Relaxed structures: Ca2ZrPt3Ge4

One point defect at a time was put into Ca2ZrPt3Ge4: Pt vacancy (8-fold site); Pt vacancy (5-fold site). The perfect cell has 30 atoms. Its lattice was held, and the atoms relaxed.

Ca2ZrPt3Ge4 (P-4m2), relaxed in PBEsol:
{"group": "P-4m2", "cell": {"a": 4.171, "c": 11.115}, "sites": [["Ca", "2g", 0, 0.5, 0.7438], ["Ge", "1c", 0.5, 0.5, 0.5], ["Ge", "1d", 0, 0, 0.5], ["Ge", "2g", 0, 0.5, 0.1521], ["Pt", "1b", 0.5, 0.5, 0], ["Pt", "2g", 0, 0.5, 0.3753], ["Zr", "1a", 0, 0, 0]]}

Ca2ZrPt3Ge4 (P-4m2), relaxed in r2SCAN+SOC:
{"group": "P-4m2", "cell": {"a": 4.203, "c": 11.109}, "sites": [["Ca", "2g", 0, 0.5, 0.7416], ["Ge", "1c", 0.5, 0.5, 0.5], ["Ge", "1d", 0, 0, 0.5], ["Ge", "2g", 0, 0.5, 0.1528], ["Pt", "1b", 0.5, 0.5, 0], ["Pt", "2g", 0, 0.5, 0.3776], ["Zr", "1a", 0, 0, 0]]}

A neutral Pt vacancy (8-fold site) in Ca2ZrPt3Ge4 (P-4m2), 30-atom cell, relaxed in r2SCAN:
{"group": "C222", "cell": {"a": 5.949, "b": 17.847, "c": 11.123}, "sites": [["Ca", "4k", 0.25, 0.25, 0.7446], ["Ca", "8l", 0.2496, 0.0843, 0.2616], ["Ge", "2c", 0, 0.5, 0.5], ["Ge", "2d", 0, 0, 0.5], ["Ge", "4h", 0, 0.1683, 0.5], ["Ge", "4h", 0, 0.3329, 0.5], ["Ge", "4k", 0.25, 0.25, 0.1486], ["Ge", "8l", 0.2465, 0.0833, 0.8451], ["Pt", "4g", 0, 0.1646, 0], ["Pt", "4k", 0.25, 0.25, 0.3752], ["Pt", "8l", 0.2471, 0.0845, 0.6218], ["Zr", "2a", 0, 0, 0], ["Zr", "4g", 0, 0.336, 0]]}

A neutral Pt vacancy (8-fold site) in Ca2ZrPt3Ge4 (P-4m2), 30-atom cell, relaxed in PBEsol:
{"group": "C222", "cell": {"a": 5.898, "b": 17.694, "c": 11.115}, "sites": [["Ca", "4k", 0.25, 0.25, 0.7465], ["Ca", "8l", 0.2496, 0.0844, 0.2602], ["Ge", "2c", 0, 0.5, 0.5], ["Ge", "2d", 0, 0, 0.5], ["Ge", "4h", 0, 0.1683, 0.5], ["Ge", "4h", 0, 0.3329, 0.5], ["Ge", "4k", 0.25, 0.25, 0.1482], ["Ge", "8l", 0.2466, 0.0829, 0.8456], ["Pt", "4g", 0, 0.1652, 0], ["Pt", "4k", 0.25, 0.25, 0.3729], ["Pt", "8l", 0.2472, 0.0845, 0.6238], ["Zr", "2a", 0, 0, 0], ["Zr", "4g", 0, 0.3363, 0]]}

A neutral Pt vacancy (8-fold site) in Ca2ZrPt3Ge4 (P-4m2), 30-atom cell, relaxed in r2SCAN+SOC:
{"group": "C222", "cell": {"a": 5.945, "b": 17.834, "c": 11.109}, "sites": [["Ca", "4k", 0.25, 0.25, 0.7439], ["Ca", "8l", 0.2497, 0.0843, 0.2619], ["Ge", "2c", 0, 0.5, 0.5], ["Ge", "2d", 0, 0, 0.5], ["Ge", "4h", 0, 0.1682, 0.5], ["Ge", "4h", 0, 0.333, 0.5], ["Ge", "4k", 0.25, 0.25, 0.1492], ["Ge", "8l", 0.2463, 0.0834, 0.8449], ["Pt", "4g", 0, 0.1646, 0], ["Pt", "4k", 0.25, 0.25, 0.3758], ["Pt", "8l", 0.2473, 0.0843, 0.6215], ["Zr", "2a", 0, 0, 0], ["Zr", "4g", 0, 0.3357, 0]]}

A neutral Pt vacancy (5-fold site) in Ca2ZrPt3Ge4 (P-4m2), 30-atom cell, relaxed in r2SCAN:
29
Lattice="4.2065 4.2065 0 -8.4129 4.2065 0 0 0 11.1233" pbc="T T T"
Pt -2.103 6.31 0.003
Ge 2.103 4.206 1.637
Ge -6.281 4.213 1.721
Ge -2.131 4.2 1.721
Ca 0 2.103 2.793
Ca -4.207 2.118 2.935
Ca -4.206 6.295 2.935
Pt 2.103 4.206 4.127
Pt -6.383 4.235 4.235
Pt -2.03 4.178 4.235
Ge -4.206 4.206 5.534
Ge -1.915 2.067 5.642
Ge 1.915 2.14 5.642
Ge -2.103 6.31 5.59
Ge -0.057 0.169 5.653
Ge 0.057 4.037 5.653
Pt 0.095 6.256 6.831
Pt -4.301 6.364 6.831
Ca -6.307 4.194 8.193
Ca -2.106 4.219 8.193
Ca 2.103 4.206 8.276
Ge -4.194 2.121 9.378
Ge -4.219 6.291 9.378
Ge 0 2.103 9.472
Pt -2.094 2.105 11.12
Pt 2.094 2.102 11.12
Zr -4.206 4.206 11.105
Zr -0.038 4.237 11.096
Zr -4.169 8.382 11.096

A neutral Pt vacancy (5-fold site) in Ca2ZrPt3Ge4 (P-4m2), 30-atom cell, relaxed in PBEsol:
29
Lattice="4.1705 4.1705 0 -8.341 4.1705 0 0 0 11.1154" pbc="T T T"
Pt -2.085 6.256 0
Ge 2.085 4.171 1.646
Ge -6.231 4.176 1.71
Ge -2.11 4.165 1.71
Ca 0 2.085 2.789
Ca -4.169 2.097 2.91
Ca -4.172 6.244 2.91
Pt 2.085 4.171 4.131
Pt -2.019 4.147 4.203
Pt -6.322 4.194 4.203
Ge -4.171 4.171 5.526
Ge -2.085 6.256 5.584
Ge -0.045 0.155 5.655
Ge -1.901 2.061 5.65
Ge 1.901 2.11 5.65
Ge 0.045 4.015 5.655
Pt 0.087 6.21 6.862
Pt -4.258 6.301 6.862
Ca -6.25 4.155 8.211
Ca -2.091 4.186 8.211
Ca 2.085 4.171 8.282
Ge -4.159 2.098 9.381
Ge 0 2.085 9.423
Ge -4.182 6.243 9.381
Pt -2.073 2.086 11.104
Pt 2.073 2.084 11.104
Zr -8.311 4.157 11.085
Zr -4.171 4.171 11.095
Zr -0.03 4.184 11.085

A neutral Pt vacancy (5-fold site) in Ca2ZrPt3Ge4 (P-4m2), 30-atom cell, relaxed in r2SCAN+SOC:
29
Lattice="4.2035 4.2035 0 -8.4069 4.2035 0 0 0 11.1091" pbc="T T T"
Pt -2.102 6.305 0.006
Ge 2.102 4.203 1.627
Ge -6.277 4.212 1.728
Ge -2.13 4.195 1.728
Ca 0 2.102 2.79
Ca -4.208 2.118 2.936
Ca -4.198 6.289 2.936
Pt 2.102 4.203 4.104
Pt -6.375 4.236 4.241
Pt -2.032 4.171 4.241
Ge -4.203 4.203 5.538
Ge -0.065 0.161 5.634
Ge -1.924 2.055 5.625
Ge 1.924 2.148 5.625
Ge 0.065 4.043 5.634
Ge -2.102 6.305 5.585
Pt 0.094 6.246 6.829
Pt -4.297 6.365 6.829
Ca -6.301 4.191 8.176
Ca -2.106 4.215 8.176
Ca 2.102 4.203 8.266
Ge -4.191 2.122 9.367
Ge -4.216 6.285 9.367
Ge 0 2.102 9.455
Pt -2.092 2.102 11.107
Pt 2.092 2.102 11.107
Zr -4.203 4.203 11.095
Zr -0.045 4.233 11.08
Zr -4.159 8.378 11.08
